SnHg5S3Te3 (Cm)

This crystal was derived from SnGe5S3Te3 (Cm; itself made from GeTe by substitution) by replacing Ge by Hg.

Method
We optimised the atoms and lattice with plane-wave PBEsol in VASP, keeping the symmetry.

Computing times, on virtual CPUs of a shared Intel Xeon server
Method | k-points | One run
PBEsol (VASP) | 8×5×8 | 3 min on 12 CPUs
One run is the wall time to compute the 12-atom cell from scratch, at fixed geometry with those k-points, plus any analysis of its bands, orbitals and charges, which differs between methods.

A machine-learned potential finds that this structure, once disturbed, distorts and gains at least 46 meV per atom. The formation energy's elemental references include the S8 molecule. The density of states is a broadened average over interpolated bands, and can be 20% or more from the value at the Fermi level itself.

Structure
data_SnHg5S3Te3
_symmetry_space_group_name_H-M 'Cm'
_symmetry_Int_Tables_number 8
_cell_length_a 21.302
_cell_length_b 4.042
_cell_length_c 7.224
_cell_angle_alpha 90
_cell_angle_beta 109.6
_cell_angle_gamma 90
loop_
_atom_site_label
_atom_site_fract_x
_atom_site_fract_y
_atom_site_fract_z
S1 0.913 0 0.2429
S2 0.5791 0 0.2385
S3 0.7585 0 0.7847
Hg1 0.0075 0 0.0411
Hg2 0.6641 0 0.9888
Hg3 0.4941 0 0.4468
Hg4 0.8367 0 0.5081
Hg5 0.1648 0 0.5028
Sn1 0.3321 0 0.9934
Te1 0.246 0 0.2669
Te2 0.4228 0 0.7594
Te3 0.0812 0 0.7267

Properties
Property | PBEsol
Formation energy (eV/atom) | −0.124
Volume per atom (Å³) | 24.42
Density of states within 0.4 eV of E_F (states/eV per atom) | 0.31

It has no band gap in PBEsol. The machine-learned potential PET-OMat-S has no result, as it relaxes the crystal to another structure.